Relaxed structures: KB3H3

In KB3H3, a fraction x of the K atoms was replaced by Cs. Every composition used one cell of 14 atoms with 2 of these sites, and the atoms and the lattice relaxed.

KB3H3 (Fm-3m), relaxed in PBEsol (Quantum ESPRESSO):
{"group": "Fm-3m", "cell": {"a": 8.69}, "sites": [["B", "24e", 0, 0, 0.1403], ["H", "24e", 0, 0, 0.2801], ["K", "8c", 0.25, 0.25, 0.25]]}

KB3H3 (Fm-3m), relaxed in SCAN (VASP):
{"group": "Fm-3m", "cell": {"a": 8.739}, "sites": [["B", "24e", 0, 0, 0.1392], ["H", "24e", 0, 0, 0.2765], ["K", "8c", 0.25, 0.25, 0.25]]}

CsKB6H6 (F-43m), relaxed in SCAN (VASP):
{"group": "F-43m", "cell": {"a": 9.235}, "sites": [["B", "24f", 0, 0, 0.1317], ["Cs", "4d", 0.25, 0.25, 0.75], ["H", "24f", 0, 0, 0.2618], ["K", "4c", 0.25, 0.25, 0.25]]}

CsB3H3 (Fm-3m), relaxed in PBEsol (Quantum ESPRESSO):
{"group": "Fm-3m", "cell": {"a": 9.43}, "sites": [["B", "24e", 0, 0, 0.1294], ["Cs", "8c", 0.25, 0.25, 0.25], ["H", "24e", 0, 0, 0.2584]]}
